Relaxed structures: BaMg2Pb2

Biaxial strain was applied to BaMg2Pb2 in the (001) plane. Positive strain is tensile. The atoms and the rest of the lattice relaxed, so that the only stress is the imposed one.

BaMg2Pb2 (P4/nmm), -0.75% biaxial strain in the (001) plane, relaxed in PBEsol (GPAW):
{"group": "P4/nmm", "origin": 2, "cell": {"a": 4.898, "c": 12.292}, "sites": [["Ba", "2c", 0.25, 0.25, 0.7485], ["Mg", "2a", 0.25, 0.75, 0], ["Mg", "2c", 0.25, 0.25, 0.3646], ["Pb", "2b", 0.25, 0.75, 0.5], ["Pb", "2c", 0.25, 0.25, 0.1355]]}

BaMg2Pb2 (P4/nmm), +0.75% biaxial strain in the (001) plane, relaxed in PBEsol (GPAW):
{"group": "P4/nmm", "origin": 2, "cell": {"a": 4.972, "c": 12.146}, "sites": [["Ba", "2c", 0.25, 0.25, 0.7486], ["Mg", "2a", 0.25, 0.75, 0], ["Mg", "2c", 0.25, 0.25, 0.366], ["Pb", "2b", 0.25, 0.75, 0.5], ["Pb", "2c", 0.25, 0.25, 0.134]]}

BaMg2Pb2 (P4/nmm), +1.5% biaxial strain in the (001) plane, relaxed in PBEsol (GPAW):
{"group": "P4/nmm", "origin": 2, "cell": {"a": 5.009, "c": 12.058}, "sites": [["Ba", "2c", 0.25, 0.25, 0.7487], ["Mg", "2a", 0.25, 0.75, 0], ["Mg", "2c", 0.25, 0.25, 0.3669], ["Pb", "2b", 0.25, 0.75, 0.5], ["Pb", "2c", 0.25, 0.25, 0.1331]]}

BaMg2Pb2 (P4/nmm), +1.5% biaxial strain in the (001) plane, other dimensions held, relaxed in PBEsol (GPAW):
{"group": "P4/nmm", "origin": 2, "cell": {"a": 5.009, "c": 12.224}, "sites": [["Ba", "2c", 0.25, 0.25, 0.7484], ["Mg", "2a", 0.25, 0.75, 0], ["Mg", "2c", 0.25, 0.25, 0.3665], ["Pb", "2b", 0.25, 0.75, 0.5], ["Pb", "2c", 0.25, 0.25, 0.134]]}
